Relaxed structures: Co2NiCu2

Films of Co2NiCu2 with (110) faces were cut to different thicknesses. Each has the bulk's composition, and bare surfaces. The in-plane lattice was held at the bulk's, and all atoms relaxed.

The (110) surface of Co2NiCu2 (I4mm), 3.5 Å film, spin-polarized, relaxed in PBEsol:
10
Lattice="9.1612 0 0 -0.6543 3.3999 0 0 0 14.7312" pbc="T T F"
Cu 5.235 1.007 6.477
Cu -0.293 1.707 6.489
Ni 3.187 2.376 6.536
Co 1.842 0.354 6.62
Co 6.716 3.055 6.669
Co 7.043 1.355 8.062
Co 1.515 2.054 8.112
Cu 0.035 0.007 8.243
Ni 3.514 0.676 8.196
Cu 4.907 2.707 8.254

The (110) surface of Co2NiCu2 (I4mm), 5.2 Å film, spin-polarized, relaxed in PBEsol:
15
Lattice="9.1612 0 0 -0.6543 3.3999 0 0 0 16.4623" pbc="T T F"
Cu 5.259 1.012 6.482
Cu -0.3 1.705 6.505
Ni 3.151 2.369 6.515
Co 1.852 0.356 6.559
Co 6.725 3.057 6.63
Cu 0.055 0.011 8.231
Ni 3.496 0.673 8.231
Co 7.05 1.357 8.231
Co 1.514 2.054 8.231
Cu 4.898 2.706 8.231
Co 6.725 3.057 9.832
Co 1.852 0.356 9.903
Ni 3.151 2.369 9.948
Cu 5.259 1.012 9.981
Cu -0.3 1.705 9.957

The (110) surface of Co2NiCu2 (I4mm), 6.9 Å film, spin-polarized, relaxed in PBEsol:
20
Lattice="9.1612 0 0 -0.6543 3.3999 0 0 0 18.1935" pbc="T T F"
Cu 5.256 1.011 6.475
Cu -0.298 1.706 6.493
Ni 3.164 2.372 6.53
Co 1.833 0.353 6.589
Co 6.732 3.058 6.634
Cu 0.028 0.005 8.245
Ni 3.488 0.671 8.225
Co 7.054 1.357 8.153
Co 1.509 2.053 8.18
Cu 4.935 2.713 8.228
Cu -0.3 1.705 9.948
Co 1.836 0.353 10.014
Cu 5.263 1.013 9.965
Ni 3.161 2.371 9.968
Co 6.727 3.057 10.04
Co 7.059 1.358 11.56
Co 1.505 2.053 11.605
Cu 0.029 0.006 11.7
Ni 3.492 0.672 11.663
Cu 4.929 2.711 11.719
